Relaxed structures: PdAuBi8

A uniaxial stress strained PdAuBi8 along [010]. Positive strain is tensile. Indices refer to the conventional cell of the ordered crystal (C222). The atoms and the rest of the lattice relaxed, so that the only stress is the imposed one.

PdAuBi8 (C222), -0.75% uniaxial strain along [010], relaxed in PBEsol (VASP):
{"group": "C222", "cell": {"a": 6.657, "b": 12.582, "c": 6.731}, "sites": [["Au", "2c", 0, 0.5, 0.5], ["Bi", "8l", 0.1714, 0.1282, 0.6763], ["Bi", "8l", 0.1818, 0.3712, 0.1623], ["Pd", "2a", 0, 0, 0]]}

PdAuBi8 (C222), -1.5% uniaxial strain along [010], relaxed in PBEsol (VASP):
{"group": "C222", "cell": {"a": 6.676, "b": 12.487, "c": 6.744}, "sites": [["Au", "2c", 0, 0.5, 0.5], ["Bi", "8l", 0.1699, 0.128, 0.6763], ["Bi", "8l", 0.1805, 0.3714, 0.1622], ["Pd", "2a", 0, 0, 0]]}

PdAuBi8 (C222), -2.25% uniaxial strain along [010], relaxed in PBEsol (VASP):
{"group": "C222", "cell": {"a": 6.696, "b": 12.392, "c": 6.761}, "sites": [["Au", "2c", 0, 0.5, 0.5], ["Bi", "8l", 0.1683, 0.1278, 0.6762], ["Bi", "8l", 0.1791, 0.3716, 0.162], ["Pd", "2a", 0, 0, 0]]}

PdAuBi8 (C222), -2.25% uniaxial strain along [010], other dimensions held, relaxed in PBEsol (VASP):
{"group": "C222", "cell": {"a": 6.638, "b": 12.392, "c": 6.718}, "sites": [["Au", "2c", 0, 0.5, 0.5], ["Bi", "8l", 0.1684, 0.1284, 0.6759], ["Bi", "8l", 0.1789, 0.3712, 0.1624], ["Pd", "2a", 0, 0, 0]]}
